Relaxed structures: Sc4InAlN6

In Sc4InAlN6, a fraction x of the In atoms was replaced by Ga. Every composition used one cell of 24 atoms with 2 of these sites, and the atoms and the lattice relaxed.

Sc4InAlN6 (C2/m), relaxed in r2SCAN:
{"group": "C2/m", "cell": {"a": 16.241, "b": 3.167, "c": 5.492, "beta": 109.52}, "sites": [["Al", "2a", 0, 0, 0], ["In", "2d", 0, 0.5, 0.5], ["N", "4i", 0.0787, 0.5, 0.2308], ["N", "4i", 0.0831, 0, 0.7698], ["N", "4i", 0.2479, 0.5, 0.7423], ["Sc", "4i", 0.1647, 0.5, 0.0005], ["Sc", "4i", 0.1649, 0, 0.4968]]}

Sc4GaAlN6 (C2/m), relaxed in r2SCAN:
{"group": "C2/m", "cell": {"a": 15.988, "b": 3.112, "c": 5.391, "beta": 109.69}, "sites": [["Al", "2a", 0, 0, 0], ["Ga", "2d", 0, 0.5, 0.5], ["N", "4i", 0.0763, 0.5, 0.2368], ["N", "4i", 0.0769, 0, 0.7502], ["N", "4i", 0.2492, 0.5, 0.7479], ["Sc", "4i", 0.1623, 0, 0.4955], ["Sc", "4i", 0.1631, 0.5, 0.9968]]}
